Relaxed structures: NbMoCo6

In NbMoCo6, every Co atom was replaced by Ni, Rh, Ir or Pt. Each began in the structure of NbMoCo6, and the atoms and the lattice relaxed within its symmetry.

NbMoNi6 (P-6m2), relaxed in r2SCAN (VASP):
{"group": "P-6m2", "cell": {"a": 5.057, "c": 4.266}, "sites": [["Mo", "1d", "1/3", "2/3", 0.5], ["Nb", "1e", "2/3", "1/3", 0], ["Ni", "3j", 0.1664, 0.3329, 0], ["Ni", "3k", 0.3244, 0.1622, 0.5]]}

NbMoNi6 (P-6m2), relaxed in PBEsol (VASP):
{"group": "P-6m2", "cell": {"a": 5.039, "c": 4.241}, "sites": [["Mo", "1d", "1/3", "2/3", 0.5], ["Nb", "1e", "2/3", "1/3", 0], ["Ni", "3j", 0.1667, 0.3335, 0], ["Ni", "3k", 0.325, 0.1625, 0.5]]}

NbMoRh6 (P-6m2), relaxed in PBEsol (VASP):
{"group": "P-6m2", "cell": {"a": 5.452, "c": 4.349}, "sites": [["Mo", "1d", "1/3", "2/3", 0.5], ["Nb", "1e", "2/3", "1/3", 0], ["Rh", "3j", 0.1667, 0.3335, 0], ["Rh", "3k", 0.3276, 0.1638, 0.5]]}

NbMoPt6 (P-6m2), relaxed in PBEsol (VASP):
{"group": "P-6m2", "cell": {"a": 5.517, "c": 4.608}, "sites": [["Mo", "1d", "1/3", "2/3", 0.5], ["Nb", "1e", "2/3", "1/3", 0], ["Pt", "3j", 0.1711, 0.3423, 0], ["Pt", "3k", 0.3376, 0.1688, 0.5]]}

NbMoPt6 (P-6m2), held on the lattice of NbMoCo6, relaxed in r2SCAN (VASP):
{"group": "P-6m2", "cell": {"a": 5.085, "c": 4.074}, "sites": [["Mo", "1d", "1/3", "2/3", 0.5], ["Nb", "1e", "2/3", "1/3", 0], ["Pt", "3j", 0.1693, 0.3385, 0], ["Pt", "3k", 0.3358, 0.1679, 0.5]]}

NbMoPt6 (P-6m2), held on the lattice of NbMoCo6, relaxed in PBEsol (VASP):
{"group": "P-6m2", "cell": {"a": 5.064, "c": 4.054}, "sites": [["Mo", "1d", "1/3", "2/3", 0.5], ["Nb", "1e", "2/3", "1/3", 0], ["Pt", "3j", 0.1692, 0.3384, 0], ["Pt", "3k", 0.3357, 0.1678, 0.5]]}
